Ta3W2Mo (P2/m)

The starting structure is that of W (Im-3m), with 1/2 of the W replaced by Ta and 1/6 of the W replaced by Mo in one ordered arrangement.

How was it computed?
Structure relaxed by r2SCAN in our DFT code. Also run on that structure: the hybrid HSE06 (our DFT code). Relaxed separately: PBEsol (our DFT code) and the machine-learned potential MACE-MPA-0.

Computing times, on virtual CPUs of a shared AMD EPYC server
Method | k-points | One run
r2SCAN (our DFT code) | 14×9×5 | 1.7 min on 1 CPU
r2SCAN (VASP) | 14×9×5 | not given
PBEsol (our DFT code) | 14×9×5 | 48 s on 1 CPU
r2SCAN+SOC (our DFT code) | 14×9×5 | 96 s on 2 CPUs
HSE06 (our DFT code) | 13×9×5 | 51 s on 8 CPUs
MACE-MPA-0 | n/a | under 1 s on 1 CPU
One run is the wall time to compute the 6-atom cell from scratch, at fixed geometry with those k-points, plus any analysis of its bands, orbitals and charges, which differs between methods.

HSE06 tends to make a metal's bands too wide and its moments too large, so a GGA is often nearer to measurement. The density of states is a broadened average over interpolated bands, and can be 20% or more from the value at the Fermi level itself.

Where are the atoms?
data_Ta3W2Mo
_symmetry_space_group_name_H-M 'P2/m'
_symmetry_Int_Tables_number 10
_cell_length_a 2.822
_cell_length_b 4.561
_cell_length_c 7.824
_cell_angle_alpha 90
_cell_angle_beta 90.84
_cell_angle_gamma 90
loop_
_atom_site_label
_atom_site_fract_x
_atom_site_fract_y
_atom_site_fract_z
Mo1 0 0.5 0.5
Ta1 0 0 0
Ta2 0.6631 0.5 0.1737
W1 0.3292 0 0.3391

What does the calculation predict?
Property | r2SCAN | HSE06 | PBEsol | MACE-MPA-0
Formation energy (eV/atom) | −0.061 | n/a | −0.065 | −0.069
Volume per atom (Å³) | 16.78 | n/a | 16.48 | 17.07
Bulk modulus (GPa) | n/a | n/a | 255 | 285
Density of states at E_F (states/eV per atom) | 0.71 | 0.61 | 0.71 | n/a
Shear modulus (GPa) | n/a | n/a | 92 | 93
Debye temperature from elasticity (K) | n/a | n/a | 306 | 310
Highest phonon at Γ (cm⁻¹) | n/a | n/a | 225 | 205

It has no band gap in r2SCAN, and the states at the Fermi level are mainly Ta d and W d. It has none in HSE06 either.

What is known of its stability?
At 0 K, PBEsol finds no imaginary vibration at the zone centre.